Computed properties of Na2SeS (P63mc)

Na2SeS was built from NaSe (P63/mmc) by replacing 50% of the Se by S in an ordered pattern.

How was it computed?
The geometry is from PBEsol (VASP, 370 eV cutoff) under symmetry constraints. Values from the hybrid HSE06 (VASP), the machine-learned potential SevenNet-0 and r2SCAN (GPAW) follow a separate relaxation.

Computing times, on virtual CPUs of a shared Intel Xeon server
Method | k-points | One run
PBEsol (VASP) | 7×7×3 | not given
r2SCAN (GPAW) | 7×7×3 | 1.9 min on 2 CPUs
mTASK (VASP) | 7×7×3 | not given
RS-DDH (VASP) | 4×4×2 | not given
HSE06 (VASP) | 4×4×2 | not given
SevenNet-0 | n/a | under 1 s on 1 CPU
One run is the wall time to compute the 8-atom cell from scratch, at fixed geometry with those k-points, plus any analysis of its bands, orbitals and charges, which differs between methods. One run of RS-DDH (VASP) leaves out the run for its permittivity. Semilocal runs correct the energies, forces and stresses of HSE06 (VASP) for a coarse k-mesh, and a single run's time leaves them out.

The formation energy's elemental references include the S8 molecule. The HSE06 k-mesh is coarse, which can put its gap about 0.05 eV off.

Where are the atoms?
The crystal is hexagonal (P63mc). Its primitive cell in extended XYZ format, in Å:
8
Lattice="4.5542 0 0 -2.2771 3.944 0 0 0 10.2904" pbc="T T T"
Na 0 0 0.054
Na 0 0 5.199
Na 0 2.629 2.503
Na 2.277 1.315 7.648
S 0 2.629 6.57
S 2.277 1.315 1.425
Se 2.277 1.315 3.737
Se 0 2.629 8.882

What is known of its stability?
At 0 K, PBEsol finds no imaginary vibration at the zone centre. Its PBEsol energy of mixing from NaSe and NaS in the P63/mmc structure is +12 meV/atom.

What does the calculation predict?
Property | PBEsol | HSE06 | SevenNet-0 | r2SCAN
Band gap (eV) | 0.74 | 1.88 | n/a | 1.14
Formation energy (eV/atom) | −0.810 | −0.908 | −0.829 | −1.000
Volume per atom (Å³) | 23.10 | 23.85 | 24.44 | 23.58
Bulk modulus (GPa) | 26 | n/a | 21 | n/a
Harmonic-mean electron mass (m_e) | 0.345 | 0.432 | n/a | 0.418
Harmonic-mean hole mass (m_e) | 0.66 | 0.89 | n/a | 0.84

In PBEsol the gap is direct; the valence edge is mainly Se p and S p; the conduction edge is mainly Se p and S p. mTASK in the program VASP disagrees on the harmonic-mean electron mass, giving 0.622 m_e.